Computed properties of Na2GeBr3Cl2I (Cm)

Na2GeBr3Cl2I was modelled from Cs2GeCl5I (I4mm) by replacing 60% of the Cl by Br in an ordered pattern, then replacing Cs by Na.

We optimised the atoms and lattice with plane-wave PBEsol in VASP, keeping the symmetry. We then ran the hybrid HSE06 (VASP) on the result. For comparison we relaxed it with the machine-learned potential PET-OMat-S.

Computing times, on virtual CPUs of a shared AMD EPYC server
Method | k-points | One run
PBEsol (VASP) | 5×5×5 | not given
r2SCAN (GPAW) | 5×5×5 | 6.2 min on 4 CPUs
MVS (VASP) | 5×5×5 | not given
HSE06 (VASP) | 2×2×2 | not given
PET-OMat-S | n/a | under 1 s on 1 CPU
One run is the wall time to compute the 9-atom cell from scratch, at fixed geometry with those k-points, plus any analysis of its bands, orbitals and charges, which differs between methods. Semilocal runs correct the energies, forces and stresses of HSE06 (VASP) for a coarse k-mesh, and a single run's time leaves them out.

An atom moved by 0.9 Å as the cell relaxed, so its bonds may not be those that it was built with. Spin-orbit coupling is left out of the properties listed below, though the crystal holds I. The formation energy's elemental references include the Br2 molecule and the I2 molecule. The HSE06 k-mesh is coarse, which can put its gap about 0.05 eV off.

Method | Band gap (eV) | Formation energy (eV/atom) | Volume per atom (Å³) | Harmonic-mean electron mass (m_e)
PBEsol | 0.93 | −1.079 | 29.49 | 0.469
HSE06 | 1.95 | n/a | n/a | 0.533
PET-OMat-S | n/a | −1.109 | 32.96 | n/a

In PBEsol the gap is direct; the valence edge is mainly I p and Br p; the conduction edge is mainly Ge s and Br p.

At 0 K, PET-OMat-S finds a vibration that is very soft or unstable.

{"space_group": "Cm (No. 8)", "abc_angstrom": [10.268, 9.666, 7.197], "angles": [90, 131.99, 90], "sites": [["Cl", "2a", 0.9613, 0, 0.0889], ["Cl", "2a", 0.0913, 0, 0.6554], ["Br", "4b", 0.2265, 0.2549, 0.5025], ["Br", "2a", 0.3843, 0, 0.3399], ["Ge", "2a", 0.2293, 0, 0.4995], ["I", "2a", 0.5486, 0, 0.9755], ["Na", "4b", 0.3083, 0.2333, 0.0024]]}